Computed properties of Cd2HfZrO6 (I4/m)

Cd2HfZrO6 was derived from Sr2HfSnO6 (I4/m; itself made from SrSnO3 by substitution) by replacing Sr by Cd, then replacing Sn by Zr.

How was it computed?
Structure relaxed by PBE in the program VASP. Relaxed separately: the machine-learned potential SevenNet-0.

Computing times, on virtual CPUs of a shared server
Method | k-points | One run
PBE (VASP) | 6×6×6 | 2.5 min on 1 CPU
SevenNet-0 | n/a | under 1 s on 1 CPU
One run is the wall time to compute the 10-atom cell from scratch, at fixed geometry with those k-points, plus any analysis of its bands, orbitals and charges, which differs between methods.

A machine-learned potential finds that this structure, once disturbed, distorts and gains at least 101 meV per atom.

Where are the atoms?
data_Cd2HfZrO6
_symmetry_space_group_name_H-M 'I4/m'
_symmetry_Int_Tables_number 87
_cell_length_a 5.699
_cell_length_b 5.699
_cell_length_c 8.129
_cell_angle_alpha 90
_cell_angle_beta 90
_cell_angle_gamma 90
loop_
_atom_site_label
_atom_site_fract_x
_atom_site_fract_y
_atom_site_fract_z
O1 0.1714 0.3318 0
O2 0 0 0.2507
Cd1 0 0.5 0.25
Zr1 0 0 0
Hf1 0 0 0.5

Hf has 6 O at 2.03 to 2.10 Å; Zr has 6 O at 2.04 to 2.13 Å; Cd has 8 O at 2.45 to 2.85 Å.

What does the calculation predict?
Method | Band gap (eV) | Formation energy (eV/atom) | Volume per atom (Å³) | Harmonic-mean electron mass (m_e)
PBE | 1.18 | −2.397 | 13.20 | 0.276
SevenNet-0 | n/a | −2.388 | 13.25 | n/a

In PBE the gap is nearly direct; the valence edge is mainly O p; the conduction edge is mainly Cd s and O p.

What is known of its stability?
At 0 K, SevenNet-0 finds it unstable, with imaginary vibration at the zone centre (down to 207i cm⁻¹).